Computed properties of La3ScBiSb3 (Amm2)

This crystal was modelled from La3YSb4 (Cmmm) by replacing 25% of the Sb by Bi in an ordered pattern, then replacing Y by Sc.

Structure relaxed by r2SCAN in the program VASP. Relaxed separately: PBEsol (VASP), the machine-learned potential PET-OMat-S and GAM (VASP).

Computing times, on virtual CPUs of a shared Intel Xeon server
Method | k-points | One run
r2SCAN (VASP) | 5×5×9 | 18 min on 8 CPUs
PBEsol (VASP) | 5×5×9 | 2 min on 6 CPUs
GAM (VASP) | 5×5×9 | 4.9 min on 8 CPUs
LAK (VASP) | 5×5×9 | 19 min on 1 CPU
HSE06 (VASP) | 4×4×8 | 12 min on 16 CPUs
PET-OMat-S | n/a | under 1 s on 1 CPU
One run is the wall time to compute the 8-atom cell from scratch, at fixed geometry with those k-points, plus any analysis of its bands, orbitals and charges, which differs between methods. HSE06 (VASP) takes its exact exchange from every second k-point along each axis.

GAM is a nonseparable gradient functional of the Minnesota family, made for molecules, including those with transition metals. The density of states is a broadened average over interpolated bands, and can be 20% or more from the value at the Fermi level itself.

data_La3ScBiSb3
_symmetry_space_group_name_H-M 'Amm2'
_symmetry_Int_Tables_number 38
_cell_length_a 4.554
_cell_length_b 12.869
_cell_length_c 9.08
_cell_angle_alpha 90
_cell_angle_beta 90
_cell_angle_gamma 90
loop_
_atom_site_label
_atom_site_fract_x
_atom_site_fract_y
_atom_site_fract_z
Sc1 0 0 0.5038
Bi1 0.5 0 0.2684
Sb1 0.5 0 0.7326
Sb2 0 0.2412 0.4997
La1 0 0 0.9971
La2 0.5 0.2515 0.2493

Formation energy (eV/atom): r2SCAN gives −1.332, PBEsol gives −1.091, PET-OMat-S gives −1.085, GAM gives −0.635
Volume per atom (Å³): r2SCAN gives 33.26, PBEsol gives 31.71, PET-OMat-S gives 33.18, GAM gives 34.66
Bulk modulus (GPa): PET-OMat-S gives 52
Density of states at E_F (states/eV per atom): r2SCAN gives 0.10, PBEsol gives 0.17, GAM gives 0.20

It has no band gap in r2SCAN. It has none in HSE06 either.

At 0 K, PET-OMat-S finds no imaginary vibration in a supercell of 64 atoms.